Relaxed structures: W3GeSi5

The amount of Nb in W3GeSi5 was varied, by putting it in place of one W atom (next to 3 Ge and 7 Si) in cells of 36 and 18 atoms. In each cell the atoms and the lattice relaxed.

Nb substituting for W (next to 3 Ge and 7 Si) in W3GeSi5 (Fmm2), 8.33% Nb, relaxed in r2SCAN:
{"group": "Imm2", "cell": {"a": 9.15, "b": 13.724, "c": 7.894}, "sites": [["Ge", "2a", 0, 0, 0.0005], ["Ge", "2b", 0, 0.5, 0.5008], ["Ge", "4c", 0.2499, 0.5, 0.0007], ["Nb", "2a", 0, 0, 0.334], ["Si", "2a", 0, 0, 0.6701], ["Si", "2b", 0, 0.5, 0.1683], ["Si", "4c", 0.2485, 0.5, 0.6684], ["Si", "4d", 0, 0.1671, 0.4982], ["Si", "4d", 0, 0.1696, 0.1687], ["Si", "4d", 0, 0.3312, 0.6687], ["Si", "4d", 0, 0.3338, 0.9977], ["Si", "8e", 0.2498, 0.3313, 0.1689], ["Si", "8e", 0.25, 0.1663, 0.9976], ["W", "2b", 0, 0.5, 0.834], ["W", "4c", 0.2491, 0.5, 0.334], ["W", "4d", 0, 0.1685, 0.8319], ["W", "4d", 0, 0.3329, 0.3316], ["W", "8e", 0.2491, 0.3318, 0.8316]]}

Nb substituting for W (next to 3 Ge and 7 Si) in W3GeSi5 (Fmm2), 8.33% Nb, relaxed in PBEsol:
{"group": "Imm2", "cell": {"a": 9.119, "b": 13.677, "c": 7.903}, "sites": [["Ge", "2a", 0, 0, 0.9991], ["Ge", "2b", 0, 0.5, 0.4989], ["Ge", "4c", 0.2499, 0, 0.4991], ["Nb", "2a", 0, 0, 0.666], ["Si", "2a", 0, 0, 0.3303], ["Si", "2b", 0, 0.5, 0.8319], ["Si", "4c", 0.2487, 0.5, 0.3317], ["Si", "4d", 0, 0.167, 0.5015], ["Si", "4d", 0, 0.1693, 0.8316], ["Si", "4d", 0, 0.3313, 0.3317], ["Si", "4d", 0, 0.3338, 0.0019], ["Si", "8e", 0.2499, 0.3315, 0.8315], ["Si", "8e", 0.2499, 0.1663, 0.0021], ["W", "2b", 0, 0.5, 0.166], ["W", "4c", 0.2491, 0.5, 0.6659], ["W", "4d", 0, 0.1685, 0.1681], ["W", "4d", 0, 0.3329, 0.6684], ["W", "8e", 0.2491, 0.3318, 0.1684]]}

Nb substituting for W (next to 3 Ge and 7 Si) in W3GeSi5 (Fmm2), 16.7% Nb, relaxed in r2SCAN:
18
Lattice="4.5777 0 0 0 0 -7.9263 0 6.874 -3.9632" pbc="T T T"
W 2.289 4.557 -9.261
Ge 0 0 -7.921
Si 2.289 2.286 -7.945
Si 0 4.578 -7.938
Si 2.289 0 -6.601
Si 0 2.331 -6.592
Si 2.289 4.556 -6.588
Nb 0 0 -5.28
W 2.289 2.317 -5.298
W 0 4.564 -5.296
Ge 2.289 0 -3.954
Si 0 2.296 -3.975
Si 2.289 4.588 -3.982
Si 0 0 -2.62
Si 2.289 2.318 -2.625
Si 0 4.543 -2.629
W 2.289 0 -1.316
W 0 2.31 -1.333

Nb substituting for W (next to 3 Ge and 7 Si) in W3GeSi5 (Fmm2), 16.7% Nb, relaxed in PBEsol:
18
Lattice="4.5614 0 0 0 0 -7.9333 0 6.8498 -3.9666" pbc="T T T"
W 2.281 4.541 -9.269
Ge 0 0 -7.924
Si 2.281 2.277 -7.949
Si 0 4.563 -7.943
Si 2.281 0 -6.606
Si 0 2.32 -6.6
Si 2.281 4.543 -6.597
Nb 0 0 -5.284
W 2.281 2.309 -5.302
W 0 4.549 -5.3
Ge 2.281 0 -3.957
Si 0 2.287 -3.976
Si 2.281 4.572 -3.983
Si 0 0 -2.626
Si 2.281 2.307 -2.63
Si 0 4.53 -2.633
W 2.281 0 -1.317
W 0 2.301 -1.334
